Ti3RuPt2Si3 (P3m1)

This crystal was modelled from Ti3CoNi2Si3 (P3m1; itself made from NiSi2 by substitution) by replacing Ni by Pt, then replacing Co by Ru.

We optimised the atoms and lattice with plane-wave r2SCAN in VASP, keeping the symmetry. For comparison we relaxed it with PBEsol (VASP) and the machine-learned potential MACE-MPA-0.

Computing times, on virtual CPUs of a shared AMD EPYC server
Method | k-points | One run
r2SCAN (VASP) | 10×10×3 | not given
r2SCAN (GPAW) | 10×10×3 | 15 min on 8 CPUs
PBEsol (VASP) | 10×10×3 | not given
rMS-RPBEl (VASP) | 10×10×3 | not given
MACE-MPA-0 | n/a | under 1 s on 1 CPU
One run is the wall time to compute the 9-atom cell from scratch, at fixed geometry with those k-points, plus any analysis of its bands, orbitals and charges, which differs between methods.

The density of states is a broadened average over interpolated bands, and can be 20% or more from the value at the Fermi level itself. A review of the runs doubts the density of states, as the average over energy may be far from the value at the Fermi level itself, and can even change the other way.

The crystal is trigonal, P3m1 (No. 156), with a = 4.045 Å, c = 10.755 Å. Its sites are Si 1c (2/3, 1/3, 0.9097), 1a (0, 0, 0.7572), 1b (1/3, 2/3, 0.0876); Ti 1b (1/3, 2/3, 0.5922), 1c (2/3, 1/3, 0.4162), 1a (0, 0, 0.2375); Ru 1b (1/3, 2/3, 0.3281); Pt 1a (0, 0, 0.9918), 1c (2/3, 1/3, 0.6796).

Property | r2SCAN | PBEsol | MACE-MPA-0
Formation energy (eV/atom) | −0.538 | −0.510 | −0.490
Volume per atom (Å³) | 16.93 | 16.66 | 17.07
Bulk modulus (GPa) | n/a | n/a | 135
Density of states at E_F (states/eV per atom) | 0.46 | 0.56 | n/a

It has no band gap in r2SCAN, and the states at the Fermi level are mainly Ti d.

At 0 K, MACE-MPA-0 finds no imaginary vibration in a supercell of 36 atoms.